Trigonal Ga7AlP4Bi4 from first principles

Ga7AlP4Bi4 was derived from Ga7AlP4As4 (R3m; itself made from GaAs by substitution) by replacing As by Bi.

Method
We optimised the atoms and lattice with plane-wave r2SCAN in VASP, keeping the symmetry. For comparison we relaxed it with PBEsol (VASP) and the machine-learned potential SevenNet-l3i5.

Computing times, on virtual CPUs of a shared Intel Xeon server
Method | k-points | One run
r2SCAN (VASP) | 8×8×8 | 6 min on 16 CPUs
PBEsol (VASP) | 8×8×8 | 3.7 min on 16 CPUs
SevenNet-l3i5 | n/a | 1.2 s on 1 CPU
One run is the wall time to compute the 16-atom cell from scratch, at fixed geometry with those k-points, plus any analysis of its bands, orbitals and charges, which differs between methods.

The formation energy's elemental references include orthorhombic P. The density of states is a broadened average over interpolated bands, and can be 20% or more from the value at the Fermi level itself.

Structure
The crystal is trigonal (R3m). Its primitive cell in fractional coordinates:
a, b, c = 4.167, 4.167, 27.552 Å; α, β, γ = 94.34°, 94.34°, 60°
Al 0.7549 0.7549 0.2646
P 0.7835 0.7835 0.3506
P 0.5335 0.5335 0.6005
P 0.904 0.904 0.7119
P 0.6539 0.6539 0.9616
Ga 0.9953 0.9953 0.9859
Ga 0.3753 0.3753 0.1259
Ga 0.1251 0.1251 0.3754
Ga 0.505 0.505 0.5149
Ga 0.8751 0.8751 0.6253
Ga 0.2454 0.2454 0.7361
Ga 0.6252 0.6252 0.8757
Bi 0.0287 0.0287 0.0862
Bi 0.4081 0.4081 0.2243
Bi 0.1583 0.1583 0.475
Bi 0.2787 0.2787 0.836

Properties
Property | r2SCAN | PBEsol | SevenNet-l3i5
Formation energy (eV/atom) | −0.135 | −0.048 | −0.103
Volume per atom (Å³) | 25.79 | 25.56 | 26.27
Bulk modulus (GPa) | n/a | n/a | 51
Density of states within 0.4 eV of E_F (states/eV per atom) | 0.11 | 0.17 | n/a

It has no band gap in r2SCAN.

Stability
At 0 K, SevenNet-l3i5 finds no imaginary vibration in a supercell of 64 atoms.